Relaxed structures: TiPd2Sn

Films of TiPd2Sn with (100) faces were cut to different thicknesses. Each has the bulk's composition, and bare surfaces. Indices refer to the conventional cell of the ordered crystal (I4/mmm). On the tetragonal axes of the simpler crystal in which Ti and Sn aren't told apart, (100) is of the type {110}. The in-plane lattice was held at the bulk's, and all atoms relaxed.

TiPd2Sn (I4/mmm), relaxed in r2SCAN:
{"group": "I4/mmm", "cell": {"a": 4.303, "c": 7.124}, "sites": [["Pd", "4d", 0, 0.5, 0.25], ["Sn", "2b", 0, 0, 0.5], ["Ti", "2a", 0, 0, 0]]}

TiPd2Sn (I4/mmm), relaxed in r2SCAN+D3(BJ)-ATM:
{"group": "I4/mmm", "cell": {"a": 4.287, "c": 7.108}, "sites": [["Pd", "4d", 0, 0.5, 0.25], ["Sn", "2b", 0, 0, 0.5], ["Ti", "2a", 0, 0, 0]]}

The (100) surface of TiPd2Sn (I4/mmm), 4.3 Å film, relaxed in r2SCAN:
8
Lattice="4.3027 0 0 0 7.1243 0 0 0 15.1267" pbc="T T F"
Sn 2.151 0 6.216
Pd 0 2.014 6.624
Pd 0 5.11 6.624
Ti 2.151 3.562 6.914
Ti 0 0 8.213
Pd 2.151 1.548 8.503
Pd 2.151 5.577 8.503
Sn 0 3.562 8.911

The (100) surface of TiPd2Sn (I4/mmm), 4.3 Å film, relaxed in PBEsol:
8
Lattice="4.2534 0 0 0 7.1478 0 0 0 15.1267" pbc="T T F"
Sn 2.127 0 6.203
Pd 0 2.023 6.641
Pd 0 5.125 6.641
Ti 2.127 3.574 6.906
Ti 0 0 8.22
Pd 2.127 1.551 8.486
Pd 2.127 5.596 8.486
Sn 0 3.574 8.923

The (100) surface of TiPd2Sn (I4/mmm), 4.3 Å film, relaxed in r2SCAN+D3(BJ)-ATM:
8
Lattice="4.2872 0 0 0 7.108 0 0 0 15.1267" pbc="T T F"
Sn 2.144 0 6.214
Pd 0 2.007 6.623
Pd 0 5.101 6.623
Ti 2.144 3.554 6.901
Ti 0 0 8.226
Pd 2.144 1.547 8.504
Pd 2.144 5.561 8.504
Sn 0 3.554 8.913

The (100) surface of TiPd2Sn (I4/mmm), 6.4 Å film, relaxed in r2SCAN:
12
Lattice="4.3027 0 0 0 7.1243 0 0 0 17.2534" pbc="T T F"
Sn 2.151 0 6.266
Pd 0 1.809 6.63
Ti 2.151 3.562 6.624
Pd 0 5.315 6.63
Ti 0 0 8.627
Pd 2.151 1.603 8.627
Sn 0 3.562 8.627
Pd 2.151 5.521 8.627
Pd 0 1.809 10.624
Ti 2.151 3.562 10.63
Pd 0 5.315 10.624
Sn 2.151 0 10.987

The (100) surface of TiPd2Sn (I4/mmm), 6.4 Å film, relaxed in PBEsol:
12
Lattice="4.2534 0 0 0 7.1478 0 0 0 17.2534" pbc="T T F"
Sn 2.127 0 6.283
Pd 0 1.795 6.658
Ti 2.127 3.574 6.653
Pd 0 5.352 6.658
Ti 0 0 8.627
Pd 2.127 1.616 8.627
Sn 0 3.574 8.627
Pd 2.127 5.532 8.627
Pd 0 1.795 10.595
Ti 2.127 3.574 10.6
Pd 0 5.352 10.595
Sn 2.127 0 10.971

The (100) surface of TiPd2Sn (I4/mmm), 6.4 Å film, relaxed in r2SCAN+D3(BJ)-ATM:
12
Lattice="4.2872 0 0 0 7.108 0 0 0 17.2534" pbc="T T F"
Sn 2.144 0 6.27
Pd 0 1.804 6.632
Ti 2.144 3.554 6.619
Pd 0 5.304 6.632
Ti 0 0 8.627
Pd 2.144 1.604 8.627
Sn 0 3.554 8.627
Pd 2.144 5.503 8.627
Pd 0 1.804 10.622
Ti 2.144 3.554 10.635
Pd 0 5.304 10.622
Sn 2.144 0 10.984

The (100) surface of TiPd2Sn (I4/mmm), 8.5 Å film, relaxed in r2SCAN:
16
Lattice="4.3027 0 0 0 7.1243 0 0 0 19.3801" pbc="T T F"
Sn 2.151 0 6.3
Ti 2.151 3.562 6.529
Pd 0 1.952 6.606
Pd 0 5.173 6.606
Ti 0 0 8.502
Pd 2.151 1.809 8.53
Pd 2.151 5.315 8.53
Sn 0 3.562 8.77
Sn 2.151 0 10.61
Pd 0 1.753 10.85
Pd 0 5.371 10.85
Ti 2.151 3.562 10.878
Pd 2.151 1.61 12.774
Pd 2.151 5.514 12.774
Ti 0 0 12.851
Sn 0 3.562 13.08

The (100) surface of TiPd2Sn (I4/mmm), 8.5 Å film, relaxed in PBEsol:
16
Lattice="4.2534 0 0 0 7.1478 0 0 0 19.3801" pbc="T T F"
Sn 2.127 0 6.339
Pd 0 1.931 6.645
Ti 2.127 3.574 6.567
Pd 0 5.216 6.645
Ti 0 0 8.518
Pd 2.127 1.811 8.552
Pd 2.127 5.337 8.552
Sn 0 3.574 8.773
Sn 2.127 0 10.607
Pd 0 1.763 10.828
Pd 0 5.385 10.828
Ti 2.127 3.574 10.862
Pd 2.127 1.643 12.735
Pd 2.127 5.505 12.735
Ti 0 0 12.813
Sn 0 3.574 13.041

The (100) surface of TiPd2Sn (I4/mmm), 8.5 Å film, relaxed in r2SCAN+D3(BJ)-ATM:
16
Lattice="4.2872 0 0 0 7.108 0 0 0 19.3801" pbc="T T F"
Sn 2.144 0 6.309
Ti 2.144 3.554 6.531
Pd 0 1.938 6.611
Pd 0 5.17 6.611
Ti 0 0 8.509
Pd 2.144 1.804 8.542
Pd 2.144 5.304 8.542
Sn 0 3.554 8.766
Sn 2.144 0 10.614
Pd 0 1.75 10.838
Pd 0 5.358 10.838
Ti 2.144 3.554 10.871
Ti 0 0 12.849
Pd 2.144 1.616 12.769
Pd 2.144 5.492 12.769
Sn 0 3.554 13.071
